Relaxed structures: HfZr2MoC4

In HfZr2MoC4, one C atom in 16 (next to 2 Hf, 1 Mo and 3 Zr) was replaced by N, F or Ge. All runs used one cell of 32 atoms, in which the atoms and the lattice relaxed.

HfZr2MoC4 (P-1), relaxed in r2SCAN:
{"group": "P-1", "cell": {"a": 3.247, "b": 5.615, "c": 5.63, "alpha": 99.58, "beta": 106.75, "gamma": 90.0}, "sites": [["C", "2i", 0.1191, 0.8794, 0.2383], ["C", "2i", 0.3791, 0.6331, 0.7586], ["Hf", "1c", 0, 0.5, 0], ["Mo", "1d", 0.5, 0, 0], ["Zr", "2i", 0.2521, 0.2484, 0.5044]]}

HfZr2MoC4 (P-1), relaxed in PBEsol:
{"group": "P-1", "cell": {"a": 3.221, "b": 5.573, "c": 5.586, "alpha": 99.62, "beta": 106.74, "gamma": 90.01}, "sites": [["C", "2i", 0.1188, 0.8799, 0.2377], ["C", "2i", 0.3791, 0.6338, 0.7585], ["Hf", "1c", 0, 0.5, 0], ["Mo", "1d", 0.5, 0, 0], ["Zr", "2i", 0.2524, 0.2487, 0.5049]]}

HfZr2MoC4 (P-1), relaxed in HSE06:
{"group": "P-1", "cell": {"a": 3.232, "b": 5.587, "c": 5.605, "alpha": 80.41, "beta": 73.26, "gamma": 90.0}, "sites": [["C", "2i", 0.1189, 0.8805, 0.762], ["C", "2i", 0.3788, 0.6345, 0.242], ["Hf", "1c", 0, 0.5, 0], ["Mo", "1d", 0.5, 0, 0], ["Zr", "2i", 0.2525, 0.2483, 0.4947]]}

HfZr2MoC4 (P-1), relaxed in HSE12s:
{"group": "P-1", "cell": {"a": 3.228, "b": 5.582, "c": 5.599, "alpha": 80.41, "beta": 73.26, "gamma": 89.99}, "sites": [["C", "2i", 0.1188, 0.8809, 0.7623], ["C", "2i", 0.3787, 0.6349, 0.2421], ["Hf", "1c", 0, 0.5, 0], ["Mo", "1d", 0.5, 0, 0], ["Zr", "2i", 0.2525, 0.2483, 0.4949]]}

N substituting for C (next to 2 Hf, 1 Mo and 3 Zr) in HfZr2MoC4 (P-1), 1 in 16, relaxed in r2SCAN:
32
Lattice="4.4198 -1.6214 5.5416 5.3828 4.8598 0.0088 -0.9668 6.4825 5.5337" pbc="T T T"
Zr 2.492 3.254 1.377
C 0.942 1.617 2.027
Hf 4.894 4.849 2.786
N 3.452 0 3.443
C 3.475 3.228 3.508
C 3.464 6.483 3.512
Zr 1.927 1.615 4.142
Zr 7.337 3.249 4.158
Zr 1.947 4.858 4.155
C 5.819 1.625 4.876
C 5.829 4.854 4.875
C 0.431 6.484 4.869
C 5.822 8.099 4.872
Mo 4.433 3.21 5.525
Mo 4.433 9.709 5.515
Mo 4.397 6.492 5.563
Mo 4.459 0.023 5.671
C 3.026 1.604 6.207
C 8.41 3.257 6.213
C 3.014 4.868 6.205
C 3.019 8.096 6.214
Zr 6.89 4.861 6.921
Zr 1.491 6.47 6.881
Zr 6.898 8.101 6.918
C 5.363 3.248 7.583
C 5.349 6.482 7.577
C 5.371 9.715 7.597
Hf 3.927 4.868 8.311
Hf 9.313 6.49 8.328
Hf 3.923 8.092 8.304
C 7.888 8.112 9.045
Zr 6.354 6.483 9.708

N substituting for C (next to 2 Hf, 1 Mo and 3 Zr) in HfZr2MoC4 (P-1), 1 in 16, relaxed in PBEsol:
32
Lattice="4.3829 -1.6081 5.4935 5.3425 4.8216 0.0054 -0.9617 6.4302 5.4882" pbc="T T T"
Zr 2.467 3.225 1.365
C 0.937 1.604 2.006
Hf 4.852 1.598 2.748
Hf 4.857 4.813 2.755
Hf 4.857 8.045 2.758
N 3.427 0 3.428
C 3.444 3.205 3.481
C 3.438 6.43 3.484
Zr 1.917 1.6 4.106
Zr 7.273 3.223 4.12
Zr 1.923 4.818 4.12
C 5.771 1.61 4.835
C 5.775 4.82 4.835
C 0.424 6.435 4.831
C 5.772 8.031 4.832
Mo 4.387 3.197 5.488
Mo 4.374 6.433 5.502
Mo 4.388 9.638 5.481
Mo 4.423 0.016 5.591
C 2.994 4.822 6.149
C 3.001 1.596 6.152
C 8.345 3.224 6.154
C 2.997 8.036 6.157
Zr 1.485 6.421 6.829
Zr 6.84 4.823 6.862
Zr 6.842 8.035 6.859
C 5.317 3.221 7.512
C 5.31 6.429 7.508
C 5.325 9.639 7.522
Hf 3.893 4.83 8.242
C 7.822 8.047 8.97
Zr 6.304 6.432 9.621

N substituting for C (next to 2 Hf, 1 Mo and 3 Zr) in HfZr2MoC4 (P-1), 1 in 16, relaxed in HSE06:
32
Lattice="4.4015 -1.6141 5.5155 5.3583 4.8357 0.0099 -0.9622 6.4515 5.5067" pbc="T T T"
Zr 2.487 3.239 1.371
C 0.944 1.61 2.013
Hf 4.873 4.826 2.772
N 3.432 -0.001 3.434
C 3.456 3.213 3.5
C 3.443 6.451 3.503
Zr 1.912 1.607 4.122
Zr 7.302 3.233 4.139
Zr 1.935 4.835 4.134
C 5.791 1.617 4.859
C 5.801 4.828 4.86
C 0.428 6.45 4.85
C 5.792 8.062 4.857
Mo 4.414 3.199 5.493
Mo 4.376 6.459 5.544
Mo 4.413 9.651 5.482
Mo 4.441 0.029 5.648
C 3.016 1.595 6.172
C 8.376 3.243 6.179
C 3.004 4.845 6.168
C 3.008 8.056 6.179
Zr 1.486 6.439 6.845
Zr 6.864 4.837 6.888
Zr 6.877 8.062 6.887
C 5.346 3.232 7.542
C 5.328 6.45 7.531
C 5.354 9.666 7.557
Hf 3.91 4.844 8.276
Hf 9.273 6.456 8.286
Hf 3.906 8.053 8.265
C 7.849 8.071 9.009
Zr 6.323 6.451 9.664

N substituting for C (next to 2 Hf, 1 Mo and 3 Zr) in HfZr2MoC4 (P-1), 1 in 16, relaxed in HSE12s:
32
Lattice="4.3961 -1.6123 5.51 5.3519 4.8297 0.0095 -0.9616 6.4435 5.5013" pbc="T T T"
Zr 2.483 3.236 1.369
C 0.943 1.608 2.008
Hf 4.866 4.819 2.769
N 3.425 -0.001 3.431
C 3.451 3.209 3.498
C 3.438 6.442 3.502
Zr 1.91 1.605 4.119
Zr 7.294 3.23 4.135
Zr 1.933 4.83 4.129
C 0.425 6.441 4.847
C 5.782 1.614 4.857
C 5.793 4.821 4.856
C 5.783 8.054 4.854
Mo 4.41 3.198 5.487
Mo 4.369 6.446 5.539
Mo 4.41 9.637 5.475
Mo 4.435 0.029 5.645
C 3.014 1.591 6.164
C 8.368 3.24 6.171
C 3.002 4.841 6.16
C 3.006 8.045 6.171
Zr 1.482 6.43 6.838
Zr 6.854 4.831 6.881
Zr 6.867 8.051 6.879
C 5.34 3.228 7.532
C 5.322 6.441 7.521
C 5.348 9.654 7.547
Hf 3.904 4.838 8.269
Hf 9.261 6.448 8.277
Hf 3.9 8.042 8.256
C 7.839 8.061 9.002
Zr 6.316 6.442 9.655

F substituting for C (next to 2 Hf, 1 Mo and 3 Zr) in HfZr2MoC4 (P-1), 1 in 16, relaxed in r2SCAN:
32
Lattice="4.4376 -1.6321 5.5583 5.3906 4.8924 0.0199 -0.9752 6.5463 5.5601" pbc="T T T"
Zr 2.53 3.278 1.415
C 0.944 1.644 2.064
Hf 4.907 4.899 2.833
Hf 4.885 8.169 2.824
F 3.439 0.006 3.434
C 3.491 3.243 3.531
C 3.459 6.539 3.537
Zr 1.821 1.722 4.202
Zr 7.286 3.173 4.237
Zr 1.984 4.904 4.182
C 5.85 1.616 4.886
C 5.867 4.88 4.886
C 0.401 6.556 4.875
C 5.842 8.176 4.906
Mo 4.419 3.155 5.505
Mo 4.437 9.678 5.496
Mo 4.366 6.636 5.659
Mo 4.523 0.15 5.825
C 3.013 1.622 6.235
C 8.462 3.324 6.225
C 3.022 4.929 6.236
C 2.991 8.152 6.263
Zr 1.423 6.521 6.807
Zr 6.93 4.9 6.919
Zr 6.945 8.183 6.976
C 5.396 3.282 7.631
C 5.332 6.542 7.597
C 5.39 9.794 7.648
Hf 4.03 4.802 8.28
Hf 4.003 8.261 8.29
C 7.909 8.176 9.089
Zr 6.341 6.531 9.733

F substituting for C (next to 2 Hf, 1 Mo and 3 Zr) in HfZr2MoC4 (P-1), 1 in 16, relaxed in PBEsol:
32
Lattice="4.4063 -1.6149 5.5265 5.3545 4.8434 0.0192 -0.956 6.4662 5.5151" pbc="T T T"
Zr 2.503 3.24 1.405
C 0.949 1.62 2.051
Hf 4.875 4.844 2.808
Hf 4.86 8.081 2.804
F 3.423 0.003 3.41
C 3.463 3.212 3.504
C 3.444 6.464 3.511
Zr 1.961 4.851 4.145
Zr 1.826 1.698 4.17
Zr 7.23 3.148 4.201
C 0.413 6.482 4.834
C 5.793 1.603 4.863
C 5.808 4.834 4.868
C 5.794 8.083 4.877
Mo 4.388 3.189 5.477
Mo 4.421 9.651 5.47
Mo 4.352 6.475 5.6
Mo 4.499 0.077 5.778
C 3.02 1.592 6.183
C 8.403 3.276 6.189
C 3.01 4.86 6.189
C 3.006 8.062 6.199
Zr 1.445 6.446 6.77
Zr 6.892 4.845 6.889
Zr 6.898 8.09 6.924
C 5.32 6.461 7.547
C 5.361 3.243 7.573
C 5.362 9.688 7.583
Hf 4.002 4.758 8.233
Hf 3.983 8.157 8.225
C 7.856 8.092 9.027
Zr 6.315 6.454 9.668

F substituting for C (next to 2 Hf, 1 Mo and 3 Zr) in HfZr2MoC4 (P-1), 1 in 16, relaxed in HSE06:
32
Lattice="4.4153 -1.626 5.5258 5.3704 4.8783 0.0155 -0.9744 6.5257 5.532" pbc="T T T"
Zr 2.525 3.271 1.405
C 0.943 1.642 2.047
Hf 4.887 4.883 2.818
Hf 4.867 8.148 2.8
F 3.418 0.006 3.419
C 3.472 3.23 3.521
C 3.444 6.521 3.529
Zr 1.81 1.712 4.176
Zr 7.247 3.164 4.211
Zr 1.971 4.888 4.161
C 5.831 1.605 4.861
C 5.837 4.87 4.864
C 0.39 6.541 4.855
C 5.827 8.154 4.878
Mo 4.399 3.112 5.479
Mo 4.408 9.61 5.473
Mo 4.355 6.666 5.611
Mo 4.507 0.18 5.796
C 2.987 1.619 6.203
C 8.437 3.317 6.173
C 3.009 4.911 6.192
C 2.959 8.126 6.229
Zr 1.416 6.498 6.76
Zr 6.901 4.888 6.871
Zr 6.919 8.156 6.937
C 5.306 6.525 7.536
C 5.374 3.271 7.58
C 5.369 9.764 7.599
Hf 4.006 4.79 8.232
Hf 3.979 8.231 8.244
C 7.866 8.15 9.039
Zr 6.308 6.517 9.684

Ge substituting for C (next to 2 Hf, 1 Mo and 3 Zr) in HfZr2MoC4 (P-1), 1 in 16, relaxed in r2SCAN:
32
Lattice="4.4471 -1.636 5.5892 5.4412 4.9313 -0.0031 -1.0079 6.5982 5.6261" pbc="T T T"
Zr 2.513 3.291 1.433
C 0.94 1.676 2.101
Hf 4.936 4.955 2.783
Hf 4.918 8.235 2.839
C 3.52 3.311 3.55
C 3.476 6.585 3.545
Ge 3.506 -0.001 3.57
Zr 2.002 4.944 4.201
Zr 1.813 1.748 4.27
Zr 7.302 3.182 4.287
C 5.839 1.627 4.941
C 5.832 4.93 4.941
C 0.422 6.537 4.898
C 5.839 8.29 4.943
Mo 4.444 3.362 5.537
Mo 4.483 9.765 5.536
Mo 4.41 6.536 5.647
Mo 4.444 0.222 5.806
C 3.026 1.663 6.31
C 8.437 3.318 6.298
C 3.029 4.963 6.264
C 3.023 8.235 6.273
Zr 1.406 6.588 6.872
Zr 6.929 4.938 7.001
Zr 6.965 8.247 7.018
C 5.382 6.586 7.643
C 5.446 3.286 7.666
C 5.4 9.899 7.65
Hf 4.048 4.821 8.327
Hf 4.029 8.35 8.311
C 7.936 8.22 9.154
Zr 6.38 6.572 9.796

Ge substituting for C (next to 2 Hf, 1 Mo and 3 Zr) in HfZr2MoC4 (P-1), 1 in 16, relaxed in PBEsol:
32
Lattice="4.4112 -1.6227 5.5483 5.3964 4.8909 -0.0025 -0.9863 6.53 5.57" pbc="T T T"
Zr 2.501 3.255 1.411
C 0.947 1.649 2.086
Hf 4.904 4.905 2.786
Hf 4.885 8.162 2.805
Ge 3.47 -0.005 3.542
C 3.485 3.271 3.526
C 3.463 6.526 3.523
Zr 1.811 1.743 4.235
Zr 7.224 3.153 4.243
Zr 1.971 4.897 4.169
C 5.791 1.605 4.9
C 5.798 4.896 4.899
C 0.406 6.503 4.856
C 5.791 8.204 4.902
Mo 4.399 3.273 5.527
Mo 4.422 9.732 5.517
Mo 4.395 6.522 5.569
Mo 4.446 0.125 5.754
C 8.397 3.273 6.236
C 3.013 4.903 6.208
C 3.009 8.158 6.212
C 3.011 1.647 6.252
Zr 1.43 6.524 6.807
Zr 6.902 4.898 6.93
Zr 6.913 8.171 6.955
C 5.399 3.245 7.586
C 5.351 6.527 7.572
C 5.371 9.811 7.584
Hf 4.024 4.778 8.242
Hf 4.008 8.269 8.239
C 7.877 8.157 9.077
Zr 6.328 6.518 9.713

Ge substituting for C (next to 2 Hf, 1 Mo and 3 Zr) in HfZr2MoC4 (P-1), 1 in 16, relaxed in HSE06:
32
Lattice="4.4274 -1.626 5.5644 5.4195 4.9082 -0.003 -1.0047 6.5682 5.6052" pbc="T T T"
Zr 2.506 3.278 1.432
C 0.944 1.671 2.089
Hf 4.916 4.933 2.765
Hf 4.899 8.199 2.83
C 3.502 3.296 3.542
C 3.456 6.552 3.534
Ge 3.487 -0.004 3.562
Zr 1.993 4.922 4.184
Zr 1.802 1.741 4.254
Zr 7.259 3.169 4.272
C 5.809 1.615 4.925
C 5.803 4.909 4.928
C 0.414 6.511 4.885
C 5.81 8.256 4.931
Mo 4.418 3.362 5.511
Mo 4.459 9.71 5.513
Mo 4.399 6.488 5.625
Mo 4.434 0.24 5.782
C 3.017 4.943 6.231
C 3.013 8.201 6.243
C 3.019 1.657 6.278
C 8.402 3.302 6.262
Zr 1.404 6.559 6.842
Zr 6.903 4.914 6.974
Zr 6.937 8.212 6.992
C 5.431 3.273 7.631
C 5.362 6.555 7.604
C 5.382 9.852 7.615
Hf 4.032 4.8 8.292
Hf 4.011 8.31 8.278
C 7.895 8.185 9.125
Zr 6.353 6.543 9.754

Ge substituting for C (next to 2 Hf, 1 Mo and 3 Zr) in HfZr2MoC4 (P-1), 1 in 16, relaxed in HSE12s:
32
Lattice="4.4237 -1.6234 5.5585 5.416 4.9039 -0.0028 -1.0049 6.5637 5.6017" pbc="T T T"
Zr 2.503 3.276 1.432
C 0.942 1.672 2.084
Hf 4.912 4.93 2.758
Hf 4.895 8.193 2.83
C 3.499 3.295 3.543
C 3.453 6.547 3.533
Ge 3.483 -0.004 3.562
Zr 1.798 1.74 4.25
Zr 1.993 4.919 4.18
Zr 7.253 3.166 4.268
C 5.802 1.614 4.924
C 5.794 4.906 4.925
C 0.414 6.503 4.883
C 5.804 8.252 4.93
Mo 4.413 3.371 5.502
Mo 4.459 9.697 5.507
Mo 4.395 6.472 5.623
Mo 4.43 0.256 5.777
C 3.017 4.941 6.224
C 3.012 8.196 6.237
C 3.019 1.656 6.27
C 8.392 3.302 6.256
Zr 1.401 6.554 6.837
Zr 6.896 4.91 6.969
Zr 6.931 8.207 6.986
C 5.428 3.273 7.624
C 5.358 6.55 7.595
C 5.378 9.844 7.606
Hf 4.029 4.797 8.287
Hf 4.007 8.303 8.271
C 7.887 8.177 9.12
Zr 6.352 6.537 9.747
